Relaxed structures: Co2Al3

In Co2Al3, every Al atom was replaced by Si, In or Pb. Each began in the structure of Co2Al3, and the atoms and the lattice relaxed within its symmetry.

Co2Al3 (P-3m1), relaxed in GAM (VASP):
{"group": "P-3m1", "cell": {"a": 3.995, "c": 4.886}, "sites": [["Al", "1a", 0, 0, 0], ["Al", "2d", "1/3", "2/3", 0.6452], ["Co", "2d", "1/3", "2/3", 0.1408]]}

Co2Si3 (P-3m1), relaxed in r2SCAN (VASP):
{"group": "P-3m1", "cell": {"a": 3.804, "c": 4.614}, "sites": [["Co", "2d", "1/3", "2/3", 0.1575], ["Si", "1a", 0, 0, 0], ["Si", "2d", "1/3", "2/3", 0.6456]]}

Co2Si3 (P-3m1), relaxed in PBEsol (VASP):
{"group": "P-3m1", "cell": {"a": 3.811, "c": 4.618}, "sites": [["Co", "2d", "1/3", "2/3", 0.1565], ["Si", "1a", 0, 0, 0], ["Si", "2d", "1/3", "2/3", 0.6454]]}

Co2Si3 (P-3m1), relaxed in GAM (VASP):
{"group": "P-3m1", "cell": {"a": 3.772, "c": 4.601}, "sites": [["Co", "2d", "1/3", "2/3", 0.1556], ["Si", "1a", 0, 0, 0], ["Si", "2d", "1/3", "2/3", 0.6459]]}

Co2In3 (P-3m1), spin-polarized, relaxed in r2SCAN (VASP):
{"group": "P-3m1", "cell": {"a": 4.406, "c": 5.32}, "sites": [["Co", "2d", "1/3", "2/3", 0.1415], ["In", "1a", 0, 0, 0], ["In", "2d", "1/3", "2/3", 0.6471]]}

Co2In3 (P-3m1), spin-polarized, relaxed in GAM (VASP):
{"group": "P-3m1", "cell": {"a": 4.463, "c": 5.444}, "sites": [["Co", "2d", "1/3", "2/3", 0.1289], ["In", "1a", 0, 0, 0], ["In", "2d", "1/3", "2/3", 0.6431]]}

Co2Pb3 (P-3m1), spin-polarized, unstable to distortion according to a learned potential, relaxed in PBEsol (VASP):
{"group": "P-3m1", "cell": {"a": 4.625, "c": 5.34}, "sites": [["Co", "2d", "1/3", "2/3", 0.1423], ["Pb", "1a", 0, 0, 0], ["Pb", "2d", "1/3", "2/3", 0.6506]]}

Co2Pb3 (P-3m1), spin-polarized, unstable to distortion according to a learned potential, relaxed in GAM (VASP) (doubtful: it relaxed to a cell whose proportions differ from the given one's by over 8%):
{"group": "P-3m1", "cell": {"a": 4.768, "c": 5.815}, "sites": [["Co", "2d", "1/3", "2/3", 0.1267], ["Pb", "1a", 0, 0, 0], ["Pb", "2d", "1/3", "2/3", 0.6493]]}

Co2Si3 (P-3m1), held on the lattice of Co2Al3, relaxed in r2SCAN (VASP):
{"group": "P-3m1", "cell": {"a": 3.987, "c": 4.835}, "sites": [["Co", "2d", "1/3", "2/3", 0.1576], ["Si", "1a", 0, 0, 0], ["Si", "2d", "1/3", "2/3", 0.6473]]}

Co2Si3 (P-3m1), held on the lattice of Co2Al3, relaxed in PBEsol (VASP):
{"group": "P-3m1", "cell": {"a": 3.986, "c": 4.836}, "sites": [["Co", "2d", "1/3", "2/3", 0.1568], ["Si", "1a", 0, 0, 0], ["Si", "2d", "1/3", "2/3", 0.6474]]}

Co2Si3 (P-3m1), held on the lattice of Co2Al3, relaxed in GAM (VASP):
{"group": "P-3m1", "cell": {"a": 3.995, "c": 4.886}, "sites": [["Co", "2d", "1/3", "2/3", 0.1553], ["Si", "1a", 0, 0, 0], ["Si", "2d", "1/3", "2/3", 0.6501]]}
